Relaxed structures: PtB

In PtB, a fraction x of the Pt atoms was replaced by Au. Every composition used one cell of 8 atoms with 4 of these sites, and the atoms and the lattice relaxed.

PtB (Fmmm), relaxed in r2SCAN (VASP):
{"group": "Fmmm", "cell": {"a": 5.399, "b": 5.4, "c": 7.522}, "sites": [["B", "8i", 0, 0, 0.1133], ["Pt", "8f", 0.25, 0.25, 0.25]]}

PtB (Fmmm), relaxed in PBEsol (VASP):
{"group": "Fmmm", "cell": {"a": 5.363, "b": 5.364, "c": 7.536}, "sites": [["B", "8i", 0, 0, 0.113], ["Pt", "8f", 0.25, 0.25, 0.25]]}

PtB (Fmmm), relaxed in LDA (Quantum ESPRESSO):
{"group": "Fmmm", "cell": {"a": 5.329, "b": 5.33, "c": 7.475}, "sites": [["B", "8i", 0, 0, 0.1131], ["Pt", "8f", 0.25, 0.25, 0.25]]}

Pt3AuB4 (C222), relaxed in PBEsol (VASP):
{"group": "C222", "cell": {"a": 5.425, "b": 7.362, "c": 5.519}, "sites": [["Au", "2d", 0, 0, 0.5], ["B", "8l", 0.2396, 0.3642, 0.7584], ["Pt", "2a", 0, 0, 0], ["Pt", "2b", 0, 0.5, 0], ["Pt", "2c", 0, 0.5, 0.5]]}

PtAuB2 (F222), relaxed in r2SCAN (VASP) (doubtful: two programs disagree under PBEsol):
{"group": "F222", "cell": {"a": 5.647, "b": 5.665, "c": 7.055}, "sites": [["Au", "4c", 0.25, 0.25, 0.25], ["B", "8g", 0, 0, 0.1185], ["Pt", "4d", 0.25, 0.25, 0.75]]}

PtAuB2 (F222), relaxed in PBEsol (VASP) (doubtful: two programs disagree under PBEsol):
{"group": "F222", "cell": {"a": 5.608, "b": 5.629, "c": 7.042}, "sites": [["Au", "4c", 0.25, 0.25, 0.25], ["B", "8g", 0, 0, 0.1187], ["Pt", "4d", 0.25, 0.25, 0.75]]}

PtAuB2 (F222), relaxed in LDA (Quantum ESPRESSO):
{"group": "F222", "cell": {"a": 5.574, "b": 5.585, "c": 6.987}, "sites": [["Au", "4c", 0.25, 0.25, 0.25], ["B", "8g", 0, 0, 0.1187], ["Pt", "4d", 0.25, 0.25, 0.75]]}

PtAu3B4 (C222), relaxed in PBEsol (VASP):
{"group": "C222", "cell": {"a": 5.756, "b": 6.787, "c": 5.762}, "sites": [["Au", "2a", 0, 0, 0], ["Au", "2b", 0, 0.5, 0], ["Au", "2c", 0, 0.5, 0.5], ["B", "8l", 0.2385, 0.1275, 0.7402], ["Pt", "2d", 0, 0, 0.5]]}

AuB (Fmmm), relaxed in r2SCAN (VASP):
{"group": "Fmmm", "cell": {"a": 5.905, "b": 5.941, "c": 6.57}, "sites": [["Au", "8f", 0.25, 0.25, 0.25], ["B", "8i", 0, 0, 0.1273]]}

AuB (Fmmm), relaxed in PBEsol (VASP):
{"group": "Fmmm", "cell": {"a": 5.866, "b": 5.903, "c": 6.52}, "sites": [["Au", "8f", 0.25, 0.25, 0.25], ["B", "8i", 0, 0, 0.1282]]}
